LiMg2Cd3O8 (R3m)

This crystal was derived from LiMg2Mn3O8 (R3m) by replacing Mn by Cd.

Method
VASP relaxed the cell in PBEsol, with PBE PAW potentials (Li_sv, O, Mg, Cd), a 520 eV cutoff, Gaussian smearing of 0.1 eV. A copy was also relaxed with the machine-learned potential SevenNet-0.

Computing times, on virtual CPUs of a shared server
Method | k-points | One run
PBEsol (VASP) | 7×7×7 | 1.9 min on 4 CPUs
LAK (VASP) | 7×7×7 | 8.1 min on 6 CPUs
SevenNet-0 | n/a | under 1 s on 1 CPU
One run is the wall time to compute the 14-atom cell from scratch, at fixed geometry with those k-points, plus any analysis of its bands, orbitals and charges, which differs between methods.

The density of states is a broadened average over interpolated bands, and can be 20% or more from the value at the Fermi level itself.

Structure
The crystal is trigonal (R3m). Its primitive cell in POSCAR format:
LiMg2Cd3O8
1.0
0 3.6676 -4.9554
3.1762 -1.8338 -4.9554
-3.1762 -1.8338 -4.9554
Li O Mg Cd
1 8 2 3
Direct
0.1182 0.1182 0.1182
0.748 0.748 0.748
0.737 0.737 0.2705
0.737 0.2705 0.737
0.2705 0.737 0.737
0.2656 0.7258 0.2656
0.7258 0.2656 0.2656
0.2656 0.2656 0.7258
0.25 0.25 0.25
0.8813 0.8813 0.8813
0.5005 0.5005 0.5005
0.0022 0.4991 0.4991
0.4991 0.0022 0.4991
0.4991 0.4991 0.0022

Stability
At 0 K, SevenNet-0 finds no imaginary vibration at the zone centre.

Properties
Property | Method and value
Formation energy (eV/atom) | PBEsol gives −1.130
Volume per atom (Å³) | PBEsol gives 12.37, SevenNet-0 gives 13.16
Bulk modulus (GPa) | SevenNet-0 gives 80
Density of states within 0.4 eV of E_F (states/eV per atom) | PBEsol gives 0.82

It has no band gap in PBEsol, and the states at the Fermi level are mainly O p.